Relaxed structures: CdHgZn2Te4

A uniaxial stress strained CdHgZn2Te4 along [100]. Positive strain is tensile. Indices refer to the conventional cell of the ordered crystal (Cm). The atoms and the rest of the lattice relaxed, so that the only stress is the imposed one.

CdHgZn2Te4 (Cm), -1% uniaxial strain along [100], relaxed in HSE06 (our DFT code):
{"group": "Cm", "cell": {"a": 14.722, "b": 4.489, "c": 7.822, "beta": 99.54}, "sites": [["Cd", "2a", 0.4986, 0.5, 0.9975], ["Hg", "2a", 0.2438, 0, 0.7374], ["Te", "2a", 0.1765, 0.5, 0.5363], ["Te", "2a", 0.1932, 0, 0.0709], ["Te", "2a", 0.4317, 0.5, 0.3169], ["Te", "2a", 0.4383, 0, 0.7923], ["Zn", "2a", 0.2487, 0.5, 0.2454], ["Zn", "2a", 0.4936, 0, 0.4862]]}

CdHgZn2Te4 (Cm), -1% uniaxial strain along [100], relaxed in PBEsol (our DFT code):
{"group": "Cm", "cell": {"a": 14.55, "b": 4.438, "c": 7.735, "beta": 99.53}, "sites": [["Cd", "2a", 0.4988, 0.5, 0.9985], ["Hg", "2a", 0.2438, 0, 0.7374], ["Te", "2a", 0.1758, 0.5, 0.5346], ["Te", "2a", 0.1936, 0, 0.0722], ["Te", "2a", 0.4313, 0.5, 0.3175], ["Te", "2a", 0.4391, 0, 0.7919], ["Zn", "2a", 0.2487, 0.5, 0.2455], ["Zn", "2a", 0.4933, 0, 0.4853]]}

CdHgZn2Te4 (Cm), -1% uniaxial strain along [100], relaxed in r2SCAN (our DFT code):
{"group": "Cm", "cell": {"a": 14.678, "b": 4.474, "c": 7.812, "beta": 99.47}, "sites": [["Cd", "2a", 0.4989, 0.5, 0.9984], ["Hg", "2a", 0.2436, 0, 0.7374], ["Te", "2a", 0.1756, 0.5, 0.534], ["Te", "2a", 0.1939, 0, 0.0726], ["Te", "2a", 0.4312, 0.5, 0.3177], ["Te", "2a", 0.4391, 0, 0.7914], ["Zn", "2a", 0.2489, 0.5, 0.2459], ["Zn", "2a", 0.4932, 0, 0.4856]]}

CdHgZn2Te4 (Cm), -1% uniaxial strain along [100], relaxed in LDA (CP2K):
{"group": "Cm", "cell": {"a": 14.456, "b": 4.409, "c": 7.69, "beta": 99.51}, "sites": [["Cd", "2a", 0.4988, 0.5, 0.9989], ["Hg", "2a", 0.244, 0, 0.7376], ["Te", "2a", 0.1756, 0.5, 0.5341], ["Te", "2a", 0.1938, 0, 0.0727], ["Te", "2a", 0.431, 0.5, 0.3181], ["Te", "2a", 0.4394, 0, 0.7914], ["Zn", "2a", 0.2485, 0.5, 0.2454], ["Zn", "2a", 0.4933, 0, 0.4848]]}

CdHgZn2Te4 (Cm), +1% uniaxial strain along [100], relaxed in HSE06 (our DFT code):
{"group": "Cm", "cell": {"a": 15.02, "b": 4.476, "c": 7.775, "beta": 100.06}, "sites": [["Cd", "2a", 0, 0, 0.0016], ["Hg", "2a", 0.2549, 0.5, 0.2621], ["Te", "2a", 0.0628, 0.5, 0.2082], ["Te", "2a", 0.0693, 0, 0.6841], ["Te", "2a", 0.3077, 0.5, 0.9297], ["Te", "2a", 0.3245, 0, 0.4644], ["Zn", "2a", 0.0058, 0.5, 0.5134], ["Zn", "2a", 0.2506, 0, 0.7536]]}

CdHgZn2Te4 (Cm), +1% uniaxial strain along [100], relaxed in PBEsol (our DFT code):
{"group": "Cm", "cell": {"a": 14.844, "b": 4.425, "c": 7.685, "beta": 100.06}, "sites": [["Cd", "2a", 0.4998, 0.5, 0.0005], ["Hg", "2a", 0.2547, 0.5, 0.2621], ["Te", "2a", 0.0621, 0.5, 0.2087], ["Te", "2a", 0.0698, 0, 0.6836], ["Te", "2a", 0.3073, 0.5, 0.9284], ["Te", "2a", 0.3253, 0, 0.4662], ["Zn", "2a", 0.006, 0.5, 0.5143], ["Zn", "2a", 0.2506, 0, 0.7533]]}

CdHgZn2Te4 (Cm), +1% uniaxial strain along [100], relaxed in r2SCAN (our DFT code):
{"group": "Cm", "cell": {"a": 14.974, "b": 4.462, "c": 7.762, "beta": 100.0}, "sites": [["Cd", "2a", 0.4996, 0.5, 0.0005], ["Hg", "2a", 0.2548, 0.5, 0.2623], ["Te", "2a", 0.062, 0.5, 0.209], ["Te", "2a", 0.0699, 0, 0.6834], ["Te", "2a", 0.307, 0.5, 0.928], ["Te", "2a", 0.3256, 0, 0.4667], ["Zn", "2a", 0.0062, 0.5, 0.5141], ["Zn", "2a", 0.2505, 0, 0.753]]}

CdHgZn2Te4 (Cm), +1% uniaxial strain along [100], relaxed in LDA (CP2K):
{"group": "Cm", "cell": {"a": 14.748, "b": 4.396, "c": 7.64, "beta": 100.05}, "sites": [["Cd", "2a", 0.4998, 0.5, 0], ["Hg", "2a", 0.2546, 0.5, 0.2621], ["Te", "2a", 0.0619, 0.5, 0.2091], ["Te", "2a", 0.07, 0, 0.6829], ["Te", "2a", 0.3072, 0.5, 0.928], ["Te", "2a", 0.3255, 0, 0.4668], ["Zn", "2a", 0.0059, 0.5, 0.5146], ["Zn", "2a", 0.2508, 0, 0.7536]]}

CdHgZn2Te4 (Cm), +2% uniaxial strain along [100], relaxed in HSE06 (our DFT code):
{"group": "Cm", "cell": {"a": 15.168, "b": 4.471, "c": 7.753, "beta": 100.34}, "sites": [["Cd", "2a", 0.4994, 0.5, 0.0011], ["Hg", "2a", 0.2542, 0.5, 0.2619], ["Te", "2a", 0.0633, 0.5, 0.2083], ["Te", "2a", 0.0698, 0, 0.6847], ["Te", "2a", 0.3081, 0.5, 0.93], ["Te", "2a", 0.325, 0, 0.4648], ["Zn", "2a", 0.0055, 0.5, 0.5131], ["Zn", "2a", 0.2503, 0, 0.7531]]}

CdHgZn2Te4 (Cm), +2% uniaxial strain along [100], relaxed in PBEsol (our DFT code):
{"group": "Cm", "cell": {"a": 14.991, "b": 4.419, "c": 7.662, "beta": 100.36}, "sites": [["Cd", "2a", 0.4991, 0.5, 0], ["Hg", "2a", 0.254, 0.5, 0.2619], ["Te", "2a", 0.0627, 0.5, 0.2089], ["Te", "2a", 0.0703, 0, 0.6842], ["Te", "2a", 0.3077, 0.5, 0.9287], ["Te", "2a", 0.3259, 0, 0.4666], ["Zn", "2a", 0.0057, 0.5, 0.5141], ["Zn", "2a", 0.2503, 0, 0.7528]]}

CdHgZn2Te4 (Cm), +2% uniaxial strain along [100], relaxed in r2SCAN (our DFT code):
{"group": "Cm", "cell": {"a": 15.123, "b": 4.456, "c": 7.739, "beta": 100.29}, "sites": [["Cd", "2a", 0.4989, 0.5, 0], ["Hg", "2a", 0.2541, 0.5, 0.2621], ["Te", "2a", 0.0624, 0.5, 0.2092], ["Te", "2a", 0.0704, 0, 0.684], ["Te", "2a", 0.3074, 0.5, 0.9284], ["Te", "2a", 0.3261, 0, 0.4671], ["Zn", "2a", 0.006, 0.5, 0.514], ["Zn", "2a", 0.2503, 0, 0.7525]]}

CdHgZn2Te4 (Cm), +2% uniaxial strain along [100], relaxed in LDA (CP2K):
{"group": "Cm", "cell": {"a": 14.894, "b": 4.39, "c": 7.616, "beta": 100.34}, "sites": [["Cd", "2a", 0.4991, 0.5, 0.9994], ["Hg", "2a", 0.2539, 0.5, 0.2619], ["Te", "2a", 0.0624, 0.5, 0.2093], ["Te", "2a", 0.0705, 0, 0.6835], ["Te", "2a", 0.3076, 0.5, 0.9284], ["Te", "2a", 0.326, 0, 0.4672], ["Zn", "2a", 0.0056, 0.5, 0.5144], ["Zn", "2a", 0.2504, 0, 0.7531]]}

CdHgZn2Te4 (Cm), +2% uniaxial strain along [100], other dimensions held, relaxed in HSE06 (our DFT code):
{"group": "Cm", "cell": {"a": 15.168, "b": 4.482, "c": 7.803, "beta": 99.98}, "sites": [["Cd", "2a", 0.4996, 0.5, 0.0016], ["Hg", "2a", 0.2545, 0.5, 0.262], ["Te", "2a", 0.0632, 0.5, 0.2083], ["Te", "2a", 0.0696, 0, 0.6846], ["Te", "2a", 0.308, 0.5, 0.93], ["Te", "2a", 0.3247, 0, 0.4644], ["Zn", "2a", 0.0056, 0.5, 0.5131], ["Zn", "2a", 0.2504, 0, 0.7532]]}

CdHgZn2Te4 (Cm), +2% uniaxial strain along [100], other dimensions held, relaxed in PBEsol (our DFT code):
{"group": "Cm", "cell": {"a": 14.991, "b": 4.431, "c": 7.714, "beta": 99.98}, "sites": [["Cd", "2a", 0.4993, 0.5, 0.0006], ["Hg", "2a", 0.2543, 0.5, 0.2619], ["Te", "2a", 0.0625, 0.5, 0.2088], ["Te", "2a", 0.07, 0, 0.6841], ["Te", "2a", 0.3076, 0.5, 0.9286], ["Te", "2a", 0.3256, 0, 0.4662], ["Zn", "2a", 0.0058, 0.5, 0.514], ["Zn", "2a", 0.2504, 0, 0.7529]]}

CdHgZn2Te4 (Cm), +2% uniaxial strain along [100], other dimensions held, relaxed in r2SCAN (our DFT code):
{"group": "Cm", "cell": {"a": 15.122, "b": 4.468, "c": 7.791, "beta": 99.92}, "sites": [["Cd", "2a", 0.4992, 0.5, 0.0006], ["Hg", "2a", 0.2544, 0.5, 0.2621], ["Te", "2a", 0.0623, 0.5, 0.2091], ["Te", "2a", 0.0701, 0, 0.6839], ["Te", "2a", 0.3073, 0.5, 0.9283], ["Te", "2a", 0.3258, 0, 0.4667], ["Zn", "2a", 0.006, 0.5, 0.5139], ["Zn", "2a", 0.2503, 0, 0.7526]]}

CdHgZn2Te4 (Cm), +2% uniaxial strain along [100], other dimensions held, relaxed in LDA (CP2K):
{"group": "Cm", "cell": {"a": 14.894, "b": 4.403, "c": 7.668, "beta": 99.97}, "sites": [["Cd", "2a", 0.4994, 0.5, 0.0002], ["Hg", "2a", 0.2542, 0.5, 0.2618], ["Te", "2a", 0.0623, 0.5, 0.2093], ["Te", "2a", 0.0703, 0, 0.6835], ["Te", "2a", 0.3075, 0.5, 0.9282], ["Te", "2a", 0.3257, 0, 0.4667], ["Zn", "2a", 0.0057, 0.5, 0.5144], ["Zn", "2a", 0.2505, 0, 0.753]]}
